Relaxed structures: HfTi2N3

A uniaxial stress strained HfTi2N3 along [0001]. Positive strain is tensile. Indices refer to the conventional cell of the ordered crystal (P-3m1). On the cubic axes of the simpler crystal in which Ti and Hf aren't told apart, [0001] is of the type <111>. The atoms and the rest of the lattice relaxed, so that the only stress is the imposed one.

HfTi2N3 (P-3m1), -0.5% uniaxial strain along [0001], relaxed in PBEsol (VASP):
{"group": "P-3m1", "cell": {"a": 3.063, "c": 7.386}, "sites": [["Hf", "1b", 0, 0, 0.5], ["N", "1a", 0, 0, 0], ["N", "2d", "1/3", "2/3", 0.6765], ["Ti", "2d", "1/3", "2/3", 0.1573]]}

HfTi2N3 (P-3m1), -1% uniaxial strain along [0001], relaxed in PBEsol (VASP):
{"group": "P-3m1", "cell": {"a": 3.068, "c": 7.349}, "sites": [["Hf", "1b", 0, 0, 0.5], ["N", "1a", 0, 0, 0], ["N", "2d", "1/3", "2/3", 0.6764], ["Ti", "2d", "1/3", "2/3", 0.1571]]}

HfTi2N3 (P-3m1), -1.5% uniaxial strain along [0001], relaxed in PBEsol (VASP):
{"group": "P-3m1", "cell": {"a": 3.072, "c": 7.311}, "sites": [["Hf", "1b", 0, 0, 0.5], ["N", "1a", 0, 0, 0], ["N", "2d", "1/3", "2/3", 0.6764], ["Ti", "2d", "1/3", "2/3", 0.1569]]}

HfTi2N3 (P-3m1), -1.5% uniaxial strain along [0001], other dimensions held, relaxed in PBEsol (VASP):
{"group": "P-3m1", "cell": {"a": 3.059, "c": 7.311}, "sites": [["Hf", "1b", 0, 0, 0.5], ["N", "1a", 0, 0, 0], ["N", "2d", "1/3", "2/3", 0.6768], ["Ti", "2d", "1/3", "2/3", 0.1571]]}
